Crystal record: TmCo3Ge (P4/nmm)

The starting structure is that of EuPt3P (P4/nmm), with Eu replaced by Tm, Pt replaced by Co, and P replaced by Ge.

VASP relaxed the atoms and the lattice in PBE, with PBE PAW potentials (Co, Ge_d, Tm_3), a 520 eV cutoff, Gaussian smearing of 0.1 eV and 5×5×3 k-points along the computed cell's own vectors. The spins are collinear and spin–orbit coupling is left out, so no moment has an orbital part. An atom's moment is the part within a sphere round it, so the atoms' moments needn't add up to the cell's. In a test, such moments on V to Ni lay typically 0.2 to 0.4 μB from measured ordered moments. In a test, a search of spin orders like the one below ended with antiparallel spins for three in four known antiferromagnets, and with parallel ones for seven in eight ferromagnets.

Computing times, on virtual CPUs of a shared server
Method | k-points | Work | Runs | Total CPU time
PBE (VASP) | 5×5×3 | 1 cell of 20 atoms, relaxed | 7 | 2.1 h
A total includes any relaxation, mostly from another method's geometry, and further runs for band edges, spin states, other properties or references, whose cells and meshes can differ.

The 4f electrons of Tm are frozen in the core, as in Tm³⁺, so no computed moment includes theirs. By Hund's rules the free ion has 7 μB, from spin and orbit together, and a crystal's field can lower that. The PBE formation energy is against the pure elements, each relaxed by the same method, and has no fitted corrections. In a test on known compounds, such values lay typically 0.05 eV per atom from measured enthalpies, and over 0.18 in one case of ten. It doesn't show whether the crystal is stable against other compounds.

The crystal is tetragonal (P4/nmm). Its 20-atom cell in extended XYZ format, in Å:
20
Lattice="5.4814 0 0 0 5.4814 0 0 0 9.9885" pbc="T T T"
Co 0 2.741 1.188
Co 2.741 0 3.807
Co 1.37 1.37 2.497
Co 1.37 4.111 2.497
Co 4.111 4.111 2.497
Co 4.111 1.37 2.497
Co 0 2.741 6.182
Co 2.741 0 8.801
Co 1.37 1.37 7.491
Co 1.37 4.111 7.491
Co 4.111 4.111 7.491
Co 4.111 1.37 7.491
Ge 0 2.741 3.875
Ge 2.741 0 1.119
Ge 0 2.741 8.869
Ge 2.741 0 6.113
Tm 0 0 0
Tm 2.741 2.741 0
Tm 0 0 4.994
Tm 2.741 2.741 4.994

Spin moments in μB, without the 4f electrons of Tm, in the same order of atoms:
PBE: 1.28 1.28 0.99 0.99 0.99 0.99 −1.28 −1.28 −0.99 −0.99 −0.99 −0.99 −0.01 −0.01 0.01 0.01 0.00 0.00 0.00 0.00

Net spin moment of the 20-atom cell, without the 4f electrons of Tm: PBE gives 0.00 μB
Formation energy: PBE gives −0.264 eV/atom
Volume: PBE gives 15.01 Å³ per atom

In PBE the state given has antiparallel spins that cancel, and no gap or one of under 0.1 eV. Its spins started with sizes of 2.5 μB on Co. The cell was doubled to hold this order. The crystal was first relaxed from a start with parallel spins, and two other patterns of signs were then tried at that geometry. The lower lay 15 meV per atom of Co below the first state, so it was relaxed in its turn and is the one given. The first had parallel spins, with a net moment of 9.27 μB for this cell. An order that wasn't tried may lie lower. The relaxation kept the symmetry of the atoms and their starting spins. Any distortions of under 0.02 Å were then averaged out.